Relaxed structures: TlI

In TlI, every Tl atom was replaced by K or In. Each began in the structure of TlI, and the atoms and the lattice relaxed within its symmetry.

KI (Cmcm), relaxed in rev-vdW-DF2 (VASP):
{"group": "Cmcm", "cell": {"a": 4.461, "b": 13.229, "c": 5.519}, "sites": [["I", "4c", 0, 0.122, 0.25], ["K", "4c", 0, 0.3854, 0.25]]}

KI (Cmcm), relaxed in LDA (SIESTA):
{"group": "Cmcm", "cell": {"a": 4.255, "b": 12.615, "c": 5.41}, "sites": [["I", "4c", 0, 0.1196, 0.25], ["K", "4c", 0, 0.3864, 0.25]]}

KI (Cmcm), held on the lattice of TlI, relaxed in rev-vdW-DF2 (VASP):
{"group": "Cmcm", "cell": {"a": 4.595, "b": 12.936, "c": 5.244}, "sites": [["I", "4c", 0, 0.1235, 0.25], ["K", "4c", 0, 0.3868, 0.25]]}

KI (Cmcm), held on the lattice of TlI, relaxed in LDA (SIESTA):
{"group": "Cmcm", "cell": {"a": 4.477, "b": 12.385, "c": 5.023}, "sites": [["I", "4c", 0, 0.1227, 0.25], ["K", "4c", 0, 0.3884, 0.25]]}
